Relaxed structures: K2CdGeS4

In K2CdGeS4, every K atom was replaced by Na, Rb or Cs. Each began in the structure of K2CdGeS4, and the atoms and the lattice relaxed within its symmetry.

K2CdGeS4 (I-4), relaxed in LDA (GPAW):
{"group": "I-4", "cell": {"a": 7.077, "c": 7.975}, "sites": [["Cd", "2b", 0, 0, 0.5], ["Ge", "2c", 0, 0.5, 0.25], ["K", "2a", 0, 0, 0], ["K", "2d", 0, 0.5, 0.75], ["S", "8g", 0.1634, 0.7162, 0.3896]]}

K2CdGeS4 (I-4), relaxed in SCAN (VASP):
{"group": "I-4", "cell": {"a": 7.195, "c": 8.255}, "sites": [["Cd", "2b", 0, 0, 0.5], ["Ge", "2c", 0, 0.5, 0.25], ["K", "2a", 0, 0, 0], ["K", "2d", 0, 0.5, 0.75], ["S", "8g", 0.1586, 0.7138, 0.387]]}

K2CdGeS4 (I-4), relaxed in SCAN+rVV10 (VASP):
{"group": "I-4", "cell": {"a": 7.193, "c": 8.097}, "sites": [["Cd", "2b", 0, 0, 0.5], ["Ge", "2c", 0, 0.5, 0.25], ["K", "2a", 0, 0, 0], ["K", "2d", 0, 0.5, 0.75], ["S", "8g", 0.16, 0.7138, 0.3881]]}

K2CdGeS4 (I-4), relaxed in AM05 (SIESTA):
{"group": "I-4", "cell": {"a": 7.228, "c": 8.417}, "sites": [["Cd", "2b", 0, 0, 0.5], ["Ge", "2c", 0, 0.5, 0.25], ["K", "2a", 0, 0, 0], ["K", "2d", 0, 0.5, 0.75], ["S", "8g", 0.16, 0.7152, 0.3877]]}

Na2CdGeS4 (I-4), relaxed in PBEsol (our DFT code):
{"group": "I-4", "cell": {"a": 6.389, "c": 9.608}, "sites": [["Cd", "2b", 0, 0, 0.5], ["Ge", "2c", 0, 0.5, 0.25], ["Na", "2a", 0, 0, 0], ["Na", "2d", 0, 0.5, 0.75], ["S", "8g", 0.1977, 0.7217, 0.3707]]}

Na2CdGeS4 (I-4), relaxed in LDA (GPAW):
{"group": "I-4", "cell": {"a": 6.313, "c": 9.414}, "sites": [["Cd", "2b", 0, 0, 0.5], ["Ge", "2c", 0, 0.5, 0.25], ["Na", "2a", 0, 0, 0], ["Na", "2d", 0, 0.5, 0.75], ["S", "8g", 0.2009, 0.7233, 0.3713]]}

Na2CdGeS4 (I-4), relaxed in SCAN (VASP):
{"group": "I-4", "cell": {"a": 6.377, "c": 9.659}, "sites": [["Cd", "2b", 0, 0, 0.5], ["Ge", "2c", 0, 0.5, 0.25], ["Na", "2a", 0, 0, 0], ["Na", "2d", 0, 0.5, 0.75], ["S", "8g", 0.1994, 0.7197, 0.37]]}

Na2CdGeS4 (I-4), relaxed in SCAN+rVV10 (VASP):
{"group": "I-4", "cell": {"a": 6.396, "c": 9.466}, "sites": [["Cd", "2b", 0, 0, 0.5], ["Ge", "2c", 0, 0.5, 0.25], ["Na", "2a", 0, 0, 0], ["Na", "2d", 0, 0.5, 0.75], ["S", "8g", 0.2002, 0.7193, 0.3709]]}

Na2CdGeS4 (I-4), relaxed in HSE06 (our DFT code):
{"group": "I-4", "cell": {"a": 6.32, "c": 10.108}, "sites": [["Cd", "2b", 0, 0, 0.5], ["Ge", "2c", 0, 0.5, 0.25], ["Na", "2a", 0, 0, 0], ["Na", "2d", 0, 0.5, 0.75], ["S", "8g", 0.1975, 0.7207, 0.368]]}

Na2CdGeS4 (I-4), relaxed in AM05 (SIESTA):
{"group": "I-4", "cell": {"a": 6.429, "c": 9.824}, "sites": [["Cd", "2b", 0, 0, 0.5], ["Ge", "2c", 0, 0.5, 0.25], ["Na", "2a", 0, 0, 0], ["Na", "2d", 0, 0.5, 0.75], ["S", "8g", 0.1986, 0.7224, 0.3706]]}

Rb2CdGeS4 (I-4), relaxed in PBEsol (our DFT code) (doubtful: two programs disagree under PBEsol):
{"group": "I-4", "cell": {"a": 7.301, "c": 8.37}, "sites": [["Cd", "2b", 0, 0, 0.5], ["Ge", "2c", 0, 0.5, 0.25], ["Rb", "2a", 0, 0, 0], ["Rb", "2d", 0, 0.5, 0.75], ["S", "8g", 0.1486, 0.7178, 0.385]]}

Rb2CdGeS4 (I-4), relaxed in LDA (GPAW):
{"group": "I-4", "cell": {"a": 7.229, "c": 8.088}, "sites": [["Cd", "2b", 0, 0, 0.5], ["Ge", "2c", 0, 0.5, 0.25], ["Rb", "2a", 0, 0, 0], ["Rb", "2d", 0, 0.5, 0.75], ["S", "8g", 0.1519, 0.7196, 0.3859]]}

Rb2CdGeS4 (I-4), relaxed in SCAN (VASP):
{"group": "I-4", "cell": {"a": 7.339, "c": 8.417}, "sites": [["Cd", "2b", 0, 0, 0.5], ["Ge", "2c", 0, 0.5, 0.25], ["Rb", "2a", 0, 0, 0], ["Rb", "2d", 0, 0.5, 0.75], ["S", "8g", 0.147, 0.7169, 0.3833]]}

Rb2CdGeS4 (I-4), relaxed in SCAN+rVV10 (VASP):
{"group": "I-4", "cell": {"a": 7.339, "c": 8.29}, "sites": [["Cd", "2b", 0, 0, 0.5], ["Ge", "2c", 0, 0.5, 0.25], ["Rb", "2a", 0, 0, 0], ["Rb", "2d", 0, 0.5, 0.75], ["S", "8g", 0.148, 0.7169, 0.3842]]}

Rb2CdGeS4 (I-4), relaxed in HSE06 (our DFT code):
{"group": "I-4", "cell": {"a": 7.323, "c": 8.689}, "sites": [["Cd", "2b", 0, 0, 0.5], ["Ge", "2c", 0, 0.5, 0.25], ["Rb", "2a", 0, 0, 0], ["Rb", "2d", 0, 0.5, 0.75], ["S", "8g", 0.1451, 0.716, 0.3825]]}

Rb2CdGeS4 (I-4), relaxed in AM05 (SIESTA):
{"group": "I-4", "cell": {"a": 7.383, "c": 8.532}, "sites": [["Cd", "2b", 0, 0, 0.5], ["Ge", "2c", 0, 0.5, 0.25], ["Rb", "2a", 0, 0, 0], ["Rb", "2d", 0, 0.5, 0.75], ["S", "8g", 0.1484, 0.7179, 0.3853]]}

Cs2CdGeS4 (I-4), relaxed in r2SCAN (our DFT code):
{"group": "I-4", "cell": {"a": 7.513, "c": 8.728}, "sites": [["Cd", "2b", 0, 0, 0.5], ["Cs", "2a", 0, 0, 0], ["Cs", "2d", 0, 0.5, 0.75], ["Ge", "2c", 0, 0.5, 0.25], ["S", "8g", 0.1315, 0.7195, 0.3799]]}

Cs2CdGeS4 (I-4), relaxed in LDA (GPAW):
{"group": "I-4", "cell": {"a": 7.38, "c": 8.304}, "sites": [["Cd", "2b", 0, 0, 0.5], ["Cs", "2a", 0, 0, 0], ["Cs", "2d", 0, 0.5, 0.75], ["Ge", "2c", 0, 0.5, 0.25], ["S", "8g", 0.1389, 0.7233, 0.3811]]}

Cs2CdGeS4 (I-4), relaxed in SCAN (VASP):
{"group": "I-4", "cell": {"a": 7.514, "c": 8.666}, "sites": [["Cd", "2b", 0, 0, 0.5], ["Cs", "2a", 0, 0, 0], ["Cs", "2d", 0, 0.5, 0.75], ["Ge", "2c", 0, 0.5, 0.25], ["S", "8g", 0.1322, 0.7199, 0.3799]]}

Cs2CdGeS4 (I-4), relaxed in SCAN+rVV10 (VASP):
{"group": "I-4", "cell": {"a": 7.503, "c": 8.519}, "sites": [["Cd", "2b", 0, 0, 0.5], ["Cs", "2a", 0, 0, 0], ["Cs", "2d", 0, 0.5, 0.75], ["Ge", "2c", 0, 0.5, 0.25], ["S", "8g", 0.134, 0.7199, 0.3807]]}

Cs2CdGeS4 (I-4), relaxed in AM05 (SIESTA):
{"group": "I-4", "cell": {"a": 7.537, "c": 8.728}, "sites": [["Cd", "2b", 0, 0, 0.5], ["Cs", "2a", 0, 0, 0], ["Cs", "2d", 0, 0.5, 0.75], ["Ge", "2c", 0, 0.5, 0.25], ["S", "8g", 0.1361, 0.7209, 0.3817]]}

Rb2CdGeS4 (I-4), held on the lattice of K2CdGeS4, relaxed in r2SCAN (our DFT code):
{"group": "I-4", "cell": {"a": 7.2, "c": 8.348}, "sites": [["Cd", "2b", 0, 0, 0.5], ["Ge", "2c", 0, 0.5, 0.25], ["Rb", "2a", 0, 0, 0], ["Rb", "2d", 0, 0.5, 0.75], ["S", "8g", 0.1525, 0.7186, 0.3817]]}

Rb2CdGeS4 (I-4), held on the lattice of K2CdGeS4, relaxed in PBEsol (our DFT code):
{"group": "I-4", "cell": {"a": 7.152, "c": 8.269}, "sites": [["Cd", "2b", 0, 0, 0.5], ["Ge", "2c", 0, 0.5, 0.25], ["Rb", "2a", 0, 0, 0], ["Rb", "2d", 0, 0.5, 0.75], ["S", "8g", 0.1553, 0.7204, 0.3823]]}

Rb2CdGeS4 (I-4), held on the lattice of K2CdGeS4, relaxed in LDA (GPAW):
{"group": "I-4", "cell": {"a": 7.077, "c": 7.978}, "sites": [["Cd", "2b", 0, 0, 0.5], ["Ge", "2c", 0, 0.5, 0.25], ["Rb", "2a", 0, 0, 0], ["Rb", "2d", 0, 0.5, 0.75], ["S", "8g", 0.159, 0.7226, 0.3825]]}

Rb2CdGeS4 (I-4), held on the lattice of K2CdGeS4, relaxed in SCAN (VASP):
{"group": "I-4", "cell": {"a": 7.196, "c": 8.251}, "sites": [["Cd", "2b", 0, 0, 0.5], ["Ge", "2c", 0, 0.5, 0.25], ["Rb", "2a", 0, 0, 0], ["Rb", "2d", 0, 0.5, 0.75], ["S", "8g", 0.1535, 0.7189, 0.3821]]}

Rb2CdGeS4 (I-4), held on the lattice of K2CdGeS4, relaxed in SCAN+rVV10 (VASP):
{"group": "I-4", "cell": {"a": 7.193, "c": 8.096}, "sites": [["Cd", "2b", 0, 0, 0.5], ["Ge", "2c", 0, 0.5, 0.25], ["Rb", "2a", 0, 0, 0], ["Rb", "2d", 0, 0.5, 0.75], ["S", "8g", 0.1551, 0.7195, 0.3821]]}

Rb2CdGeS4 (I-4), held on the lattice of K2CdGeS4, relaxed in HSE06 (our DFT code):
{"group": "I-4", "cell": {"a": 7.158, "c": 8.618}, "sites": [["Cd", "2b", 0, 0, 0.5], ["Ge", "2c", 0, 0.5, 0.25], ["Rb", "2a", 0, 0, 0], ["Rb", "2d", 0, 0.5, 0.75], ["S", "8g", 0.1519, 0.7186, 0.3799]]}

Rb2CdGeS4 (I-4), held on the lattice of K2CdGeS4, relaxed in AM05 (SIESTA):
{"group": "I-4", "cell": {"a": 7.227, "c": 8.418}, "sites": [["Cd", "2b", 0, 0, 0.5], ["Ge", "2c", 0, 0.5, 0.25], ["Rb", "2a", 0, 0, 0], ["Rb", "2d", 0, 0.5, 0.75], ["S", "8g", 0.1552, 0.7203, 0.3829]]}
